Computed properties of TaTi3Mo4 (Pmm2)

TaTi3Mo4 was derived from TaW3Mo4 (Pmm2; itself made from W by substitution) by replacing W by Ti.

How was it computed?
Structure relaxed by r2SCAN in a DFT program. Relaxed separately: the hybrid HSE06, PBEsol and the machine-learned potential PET-OMAD-S.

Computing times, on virtual CPUs of a shared AMD EPYC server
Method | k-points | One run
r2SCAN | 8×8×8 | 2.5 min on 1 CPU
PBEsol | 8×8×8 | 1.6 min on 1 CPU
HSE06 | 7×7×7 | 61 s on 8 CPUs
HSEsol | 7×7×7 | 69 s on 6 CPUs
PET-OMAD-S | n/a | under 1 s on 1 CPU
One run is the wall time to compute the 8-atom cell from scratch, at fixed geometry with those k-points, plus any analysis of its bands, orbitals and charges, which differs between methods.

HSE06 tends to make a metal's bands too wide and its moments too large, so a GGA is often nearer to measurement. The density of states is a broadened average over interpolated bands, and can be 20% or more from the value at the Fermi level itself.

What does the calculation predict?
Property | Method and value
Formation energy (eV/atom) | r2SCAN gives 0.024, HSE06 gives 0.057, PBEsol gives 0.013, PET-OMAD-S gives −0.003
Volume per atom (Å³) | r2SCAN gives 16.44, HSE06 gives 16.28, PBEsol gives 16.04, PET-OMAD-S gives 15.93
Density of states at E_F (states/eV per atom) | r2SCAN gives 0.99, HSE06 gives 0.66, PBEsol gives 1.12
Highest phonon at Γ (cm⁻¹) | PBEsol gives 332, PET-OMAD-S gives 329

It has no band gap in r2SCAN, and the states at the Fermi level are mainly Ti d and Mo d. It has none in HSE06 or HSEsol either.

What is known of its stability?
At 0 K, PBEsol finds it unstable against strain. In r2SCAN it is unstable against its elements.

Where are the atoms?
data_TaTi3Mo4
_symmetry_space_group_name_H-M 'Pmm2'
_symmetry_Int_Tables_number 25
_cell_length_a 4.891
_cell_length_b 5.151
_cell_length_c 5.219
_cell_angle_alpha 90
_cell_angle_beta 90
_cell_angle_gamma 90
loop_
_atom_site_label
_atom_site_fract_x
_atom_site_fract_y
_atom_site_fract_z
Mo1 0.2505 0 0.5032
Mo2 0 0 0.0073
Mo3 0.5 0.5 0.4963
Ta1 0 0.5 0.7496
Ti1 0 0.5 0.2476
Ti2 0.5 0.2504 0.9964